MoWPt2 (C2/m)

This crystal was modelled from MoPt (Pmma) by replacing 50% of the Mo by W in an ordered pattern.

VASP relaxed the cell in r2SCAN, with PBE PAW potentials (Mo_sv, W_sv, Pt), a 450 eV cutoff, Gaussian smearing of 0.1 eV. That geometry also served for TPSS (VASP). A copy was also relaxed with PBEsol (Quantum ESPRESSO) and the machine-learned potential PET-OMAD-S.

Computing times, on virtual CPUs of a shared AMD EPYC server
Method | k-points | One run
r2SCAN (VASP) | 9×9×9 | not given
r2SCAN (GPAW) | 9×9×9 | 12 min on 8 CPUs
PBEsol (Quantum ESPRESSO) | 9×9×9 | not given
TPSS (VASP) | 9×9×9 | not given
PET-OMAD-S | n/a | under 1 s on 1 CPU
One run is the wall time to compute the 8-atom cell from scratch, at fixed geometry with those k-points, plus any analysis of its bands, orbitals and charges, which differs between methods.

The density of states is a broadened average over interpolated bands, and can be 20% or more from the value at the Fermi level itself.

Property | r2SCAN | PBEsol | PET-OMAD-S | TPSS
Formation energy (eV/atom) | −0.297 | −0.320 | −0.310 | n/a
Volume per atom (Å³) | 15.24 | 14.96 | 14.95 | n/a
Bulk modulus (GPa) | n/a | n/a | 298 | n/a
Density of states within 0.4 eV of E_F (states/eV per atom) | 0.59 | 0.65 | n/a | 0.64

It has no band gap in r2SCAN, and the states at the Fermi level are mainly Pt d, Mo d and W d. VdW-DF2 in the program VASP disagrees on the volume per atom, giving 16.73 Å³. The force field EAM disagrees on the volume per atom, giving 16.36 Å³.

At 0 K, PET-OMAD-S finds no imaginary vibration in a supercell of 64 atoms.

The crystal is monoclinic (C2/m). Its primitive cell in fractional coordinates:
a, b, c = 5.255, 5.255, 5.668 Å; α, β, γ = 104.57°, 104.58°, 117.2°
Mo 0.5436 0.2949 0.8386
Mo 0.9564 0.2051 0.1614
W 0.0438 0.7923 0.8361
W 0.4562 0.7077 0.1639
Pt 0.5435 0.2935 0.3369
Pt 0.0434 0.7934 0.3369
Pt 0.9565 0.2065 0.6631
Pt 0.4566 0.7066 0.6631